Relaxed structures: PtCoNi2B4

In PtCoNi2B4, a fraction x of the Pt atoms was replaced by Mn. Every composition used one cell of 16 atoms with 2 of these sites, and the atoms and the lattice relaxed.

PtCoNi2B4 (Pm), relaxed in r2SCAN (VASP):
{"group": "Pm", "cell": {"a": 3.945, "b": 3.031, "c": 5.76, "beta": 90.44}, "sites": [["B", "1a", 0.6257, 0, 0.5056], ["B", "1a", 0.8747, 0, 0.0474], ["B", "1b", 0.1145, 0.5, 0.9868], ["B", "1b", 0.3911, 0.5, 0.4467], ["Co", "1b", 0.8789, 0.5, 0.3117], ["Ni", "1a", 0.3771, 0, 0.1742], ["Ni", "1b", 0.6198, 0.5, 0.852], ["Pt", "1a", 0.1181, 0, 0.6756]]}

MnPtCo2Ni4B8 (Cm), relaxed in PBEsol (VASP):
{"group": "Cm", "cell": {"a": 7.892, "b": 6.022, "c": 6.743, "beta": 125.72}, "sites": [["B", "2a", 0.0357, 0, 0.47], ["B", "2a", 0.0669, 0.5, 0.4804], ["B", "2a", 0.4115, 0.5, 0.9483], ["B", "2a", 0.4241, 0, 0.967], ["B", "4b", 0.0718, 0.2574, 0.0272], ["B", "4b", 0.4627, 0.2534, 0.5394], ["Co", "4b", 0.2837, 0.2495, 0.69], ["Mn", "2a", 0.2196, 0.5, 0.3177], ["Ni", "2a", 0.099, 0, 0.8216], ["Ni", "2a", 0.1051, 0.5, 0.8257], ["Ni", "4b", 0.3911, 0.249, 0.1656], ["Pt", "2a", 0.2196, 0, 0.3251]]}
